Crystal record: WRuCo (P63/mmc)

This crystal was modelled from TaRuCo (P63/mmc) by replacing Ta by W.

Method
The geometry is from r2SCAN (VASP, 450 eV cutoff) under symmetry constraints. Single-point runs followed with the hybrid HSE06 (VASP) and RPA@r2SCAN (VASP). Values from PBEsol (GPAW) follow a separate relaxation.

Computing times, on virtual CPUs of a shared Intel Xeon server
Method | k-points | One run
r2SCAN (VASP) | 10×10×7 | not given
r2SCAN (GPAW) | 10×10×7 | 1.7 min on 8 CPUs
PBEsol (GPAW) | 10×10×7 | 2.2 min on 2 CPUs
LAK (VASP) | 10×10×7 | not given
r2SCAN-L (VASP) | 10×10×7 | not given
HSE06 (VASP) | 8×8×6 | not given
RPA@r2SCAN (VASP) | n/a | not given
One run is the wall time to compute the 6-atom cell from scratch, at fixed geometry with those k-points, plus any analysis of its bands, orbitals and charges, which differs between methods. HSE06 (VASP) takes its exact exchange from every second k-point along each axis. The RPA's time for a cell covers about twenty starts of its program, on the primitive cell and several k-meshes, which count as one run.

The properties listed below are for a state with no moment on Co. The RPA's numerical error is about 5 meV per atom in a crystal with a clear gap and 15 in one without, or at times three times that, so it doesn't resolve smaller differences. Its formation energies count from magnetic elements whose own energies can be 0.1 to 0.2 eV per atom off. HSE06 tends to make a metal's bands too wide and its moments too large, so a GGA is often nearer to measurement. The density of states is a broadened average over interpolated bands, and can be 20% or more from the value at the Fermi level itself.

Structure
The crystal is hexagonal, P63/mmc (No. 194), with a = 4.170 Å, c = 5.223 Å. Its sites are Co 2d (2/3, 1/3, 1/4); Ru 2a (0, 0, 0); W 2c (1/3, 2/3, 1/4).

Properties
Method | Formation energy (eV/atom) | Volume per atom (Å³) | Density of states at E_F (states/eV per atom)
r2SCAN | 0.066 | 13.11 | 0.53
HSE06 | n/a | n/a | 0.34
PBEsol | −0.039 | 12.96 | 0.59
RPA@r2SCAN | 0.053 | n/a | n/a

It has no band gap in r2SCAN, and the states at the Fermi level are mainly Co d and Ru d. It has none in HSE06 either.

Stability
At 0 K, the machine-learned potential PET-OMat-S finds no imaginary vibration in a supercell of 48 atoms. In r2SCAN it is unstable against its elements.